Relaxed structures: HfAgZn

The outermost plane of Ag on both faces of a (11-20) film of HfAgZn was replaced by Mg, In or Au. The film has 12 atoms in its cell. They relaxed, at the in-plane lattice that an earlier step gave it.

A (11-20) film of HfAgZn, about 9 Å thick, relaxed in PBEsol:
12
Lattice="2.881 0 0 0 7.8289 0 0 0 19.78" pbc="T T F"
Ag 1.44 1.324 6.396
Zn 1.44 6.453 6.38
Hf 0 3.948 6.628
Hf 0 0.003 8.627
Zn 1.44 2.622 8.767
Ag 1.44 5.223 8.835
Ag 1.44 1.308 10.945
Zn 1.44 6.536 11.013
Hf 0 3.917 11.153
Hf 0 0.034 13.152
Zn 1.44 2.538 13.4
Ag 1.44 5.238 13.384

A (11-20) film of HfAgZn, about 9 Å thick, with Mg for the outermost Ag, relaxed in PBEsol:
12
Lattice="2.881 0 0 0 7.8289 0 0 0 20.0204" pbc="T T F"
Mg 1.44 1.334 6.168
Zn 1.44 6.479 6.589
Hf 0 4.014 6.768
Zn 1.44 2.553 8.78
Hf 0 7.808 8.782
Ag 1.44 5.213 8.996
Ag 1.44 1.298 11.024
Hf 0 3.893 11.238
Zn 1.44 6.468 11.24
Hf 0 0.1 13.252
Zn 1.44 2.565 13.431
Mg 1.44 5.248 13.852

A (11-20) film of HfAgZn, about 9 Å thick, with In for the outermost Ag, relaxed in PBEsol:
12
Lattice="2.881 0 0 0 7.8289 0 0 0 20.0204" pbc="T T F"
In 1.44 1.34 6.302
Zn 1.44 6.412 6.509
Hf 0 3.97 6.749
Hf 0 0.007 8.803
Zn 1.44 2.605 8.854
Ag 1.44 5.239 8.952
Ag 1.44 1.325 11.068
Hf 0 3.921 11.218
Zn 1.44 6.519 11.166
Hf 0 0.055 13.271
Zn 1.44 2.498 13.511
In 1.44 5.254 13.718

A (11-20) film of HfAgZn, about 9 Å thick, with Au for the outermost Ag, relaxed in PBEsol:
12
Lattice="2.881 0 0 0 7.8289 0 0 0 20.0204" pbc="T T F"
Zn 1.44 6.427 6.456
Au 1.44 1.308 6.611
Hf 0 3.858 6.742
Hf 0 0.054 8.753
Ag 1.44 5.254 8.901
Zn 1.44 2.672 8.959
Ag 1.44 1.34 11.119
Zn 1.44 6.586 11.061
Hf 0 3.968 11.267
Hf 0 7.772 13.278
Au 1.44 5.222 13.409
Zn 1.44 2.513 13.565
